Relaxed structures: MoBr6

Hydrostatic pressure was applied to MoBr6. The atoms and the lattice relaxed at each pressure.

MoBr6 (R-3), relaxed in r2SCAN+rVV10 (our DFT code):
{"group": "R-3", "cell": {"a": 6.327, "c": 17.289}, "sites": [["Br", "18f", 0.0017, 0.3193, 0.082], ["Mo", "3a", 0, 0, 0]]}

MoBr6 (R-3), relaxed in rVV10 (our DFT code):
{"group": "R-3", "cell": {"a": 6.353, "c": 17.325}, "sites": [["Br", "18f", 0.0012, 0.6783, 0.083], ["Mo", "3a", 0, 0, 0]]}

MoBr6 (R-3), relaxed in LDA (VASP):
{"group": "R-3", "cell": {"a": 6.132, "c": 16.624}, "sites": [["Br", "18f", 0.0003, 0.3265, 0.9156], ["Mo", "3a", 0, 0, 0]]}

MoBr6 (R-3), relaxed in sX-LDA (VASP):
{"group": "R-3", "cell": {"a": 6.221, "c": 16.957}, "sites": [["Br", "18f", 0.0023, 0.3202, 0.0825], ["Mo", "3a", 0, 0, 0]]}

MoBr6 (R-3), at 2 GPa, relaxed in r2SCAN+rVV10 (our DFT code):
{"group": "R-3", "cell": {"a": 6.148, "c": 16.867}, "sites": [["Br", "18f", 0.0006, 0.6737, 0.0836], ["Mo", "3a", 0, 0, 0]]}

MoBr6 (R-3), at 2 GPa, relaxed in rVV10 (our DFT code):
{"group": "R-3", "cell": {"a": 6.186, "c": 16.959}, "sites": [["Br", "18f", 0.0002, 0.6705, 0.0843], ["Mo", "3a", 0, 0, 0]]}

MoBr6 (R-3), at 2 GPa, relaxed in sX-LDA (VASP):
{"group": "R-3", "cell": {"a": 6.053, "c": 16.56}, "sites": [["Br", "18f", 0.001, 0.6735, 0.084], ["Mo", "3a", 0, 0, 0]]}

MoBr6 (R-3), at 2 GPa, relaxed in LDA (CP2K):
{"group": "R-3", "cell": {"a": 6.005, "c": 16.402}, "sites": [["Br", "18f", 0.0005, 0.6695, 0.7518], ["Mo", "3a", 0, 0, 0]]}

MoBr6 (R-3), at 4 GPa, relaxed in r2SCAN+rVV10 (our DFT code):
{"group": "R-3", "cell": {"a": 6.037, "c": 16.6}, "sites": [["Br", "18f", 0, 0.3315, 0.9155], ["Mo", "3a", 0, 0, 0]]}

MoBr6 (R-3), at 4 GPa, relaxed in rVV10 (our DFT code):
{"group": "R-3", "cell": {"a": 6.081, "c": 16.695}, "sites": [["Br", "18f", 0.0004, 0.3345, 0.9149], ["Mo", "3a", 0, 0, 0]]}

MoBr6 (R-3), at 4 GPa, relaxed in sX-LDA (VASP):
{"group": "R-3", "cell": {"a": 5.947, "c": 16.338}, "sites": [["Br", "18f", 0.0002, 0.3318, 0.0848], ["Mo", "3a", 0, 0, 0]]}

MoBr6 (R-3), at 4 GPa, relaxed in LDA (CP2K):
{"group": "R-3", "cell": {"a": 5.914, "c": 16.198}, "sites": [["Br", "18f", 0.0029, 0.3397, 0.9143], ["Mo", "3a", 0, 0, 0]]}

MoBr6 (R-3), at 8 GPa, relaxed in r2SCAN+rVV10 (our DFT code):
{"group": "R-3", "cell": {"a": 5.888, "c": 16.211}, "sites": [["Br", "18f", 0.001, 0.6624, 0.9144], ["Mo", "3a", 0, 0, 0]]}

MoBr6 (R-3), at 8 GPa, relaxed in rVV10 (our DFT code):
{"group": "R-3", "cell": {"a": 5.933, "c": 16.336}, "sites": [["Br", "18f", 0.0012, 0.3411, 0.914], ["Mo", "3a", 0, 0, 0]]}

MoBr6 (R-3), at 8 GPa, relaxed in LDA (VASP):
{"group": "R-3", "cell": {"a": 5.769, "c": 15.866}, "sites": [["Br", "18f", 0.002, 0.3438, 0.9133], ["Mo", "3a", 0, 0, 0]]}

MoBr6 (R-3), at 8 GPa, relaxed in sX-LDA (VASP):
{"group": "R-3", "cell": {"a": 5.798, "c": 16.06}, "sites": [["Br", "18f", 0.0006, 0.6623, 0.9141], ["Mo", "3a", 0, 0, 0]]}
